Relaxed structures: HfTiO4

Films of HfTiO4 with (010) faces were cut to different thicknesses. Each has the bulk's composition, and bare surfaces. Indices refer to the conventional cell of the ordered crystal (P21212). The in-plane lattice was held at the bulk's, and all atoms relaxed.

The (010) surface of HfTiO4 (P21212), 5.1 Å film, relaxed in r2SCAN (VASP):
12
Lattice="5.6236 0 0 0 4.697 0 0 0 17.3038" pbc="T T F"
O 4.533 3.404 6.611
O 1.822 3.782 6.622
Hf 0.48 2.568 7.439
Ti 3.277 4.387 7.487
O 4.979 0.914 8.051
O 2.214 1.384 8.09
O 3.41 3.733 9.214
O 0.644 3.263 9.253
Ti 2.346 2.039 9.817
Hf 5.144 0.219 9.865
O 1.091 1.055 10.693
O 3.801 1.433 10.682

The (010) surface of HfTiO4 (P21212), 7.6 Å film, relaxed in r2SCAN (VASP):
18
Lattice="5.6236 0 0 0 4.697 0 0 0 19.835" pbc="T T F"
O 4.649 3.458 6.593
O 1.922 3.729 6.585
Hf 0.566 2.458 7.393
Ti 3.359 4.434 7.417
O 4.915 0.968 8.101
O 2.168 1.351 8.224
O 0.77 3.359 9.112
O 3.522 3.602 9.101
Hf 5.145 0 9.917
Ti 2.346 2.348 9.917
O 3.522 1.095 10.734
O 0.77 1.338 10.723
O 2.168 3.346 11.611
O 4.915 3.729 11.734
Ti 3.359 0.263 12.418
Hf 0.566 2.239 12.442
O 1.922 0.968 13.25
O 4.649 1.239 13.242

The (010) surface of HfTiO4 (P21212), 10.1 Å film, relaxed in r2SCAN (VASP):
24
Lattice="5.6236 0 0 0 4.697 0 0 0 22.3661" pbc="T T F"
O 4.601 3.463 6.544
O 1.879 3.728 6.573
Hf 0.502 2.519 7.392
Ti 3.326 4.404 7.415
O 4.858 0.984 8.057
O 2.112 1.339 8.219
O 0.712 3.374 9.118
O 3.487 3.598 9.082
Hf 5.126 0.108 9.884
Ti 2.346 2.211 9.863
O 3.525 1.118 10.772
O 0.815 1.335 10.762
O 2.099 3.467 11.594
O 4.809 3.684 11.604
Hf 0.498 2.457 12.482
Ti 3.278 4.559 12.503
O 4.911 1.026 13.248
O 2.137 1.25 13.284
O 3.511 3.688 14.147
O 0.766 3.332 14.309
Hf 5.121 0.17 14.974
Ti 2.298 2.055 14.951
O 1.022 1.114 15.822
O 3.745 1.38 15.793
